Relaxed structures: PdTe2

Films of PdTe2 with (10-10) faces were cut to different thicknesses. Each has the bulk's composition, and bare surfaces. The in-plane lattice was held at the bulk's, and all atoms relaxed.

The (10-10) surface of PdTe2 (P-3m1), 3.5 Å film, relaxed in PBEsol (VASP):
3
Lattice="4.0389 0 0 0 5.0742 0 0 0 15.3319" pbc="T T F"
Te 0 1.429 6.814
Pd 2.019 0 7.666
Te 0 3.645 8.518
